Relaxed structures: GeSb2Se4

One point defect at a time was put into a sheet of GeSb2Se4: Ge vacancy; Se-on-Ge antisite. The perfect cell has 28 atoms. Its lattice was held, and the atoms relaxed.

A neutral Se-on-Ge antisite in a sheet of GeSb2Se4, 28-atom cell, relaxed in rev-vdW-DF2 (VASP):
28
Lattice="7.976 0 0 -3.988 6.9074 0 0 0 23.4269" pbc="T T F"
Se 1.994 3.743 6.402
Se 0.251 6.763 6.402
Se 3.737 6.763 6.402
Se -1.994 3.454 6.517
Se 1.994 1.151 6.784
Ge 5.982 1.154 7.848
Ge -0.003 4.603 7.848
Ge 3.991 4.603 7.848
Se 0.027 2.287 9.967
Se 3.961 2.287 9.967
Se -1.994 5.788 9.967
Se 1.994 5.756 9.995
Sb 0.004 0.002 11.609
Sb 3.984 0.002 11.609
Sb 1.994 3.449 11.609
Sb -1.994 3.454 11.56
Se 1.994 1.151 13.501
Se 5.982 1.162 13.48
Se -0.009 4.6 13.48
Se 3.997 4.6 13.48
Sb -0.005 2.305 15.422
Sb 3.993 2.305 15.422
Sb -1.994 5.75 15.422
Sb 1.994 5.756 15.403
Se -1.994 3.454 17.006
Se 1.994 3.462 16.989
Se 0.007 6.903 16.989
Se 3.981 6.903 16.989
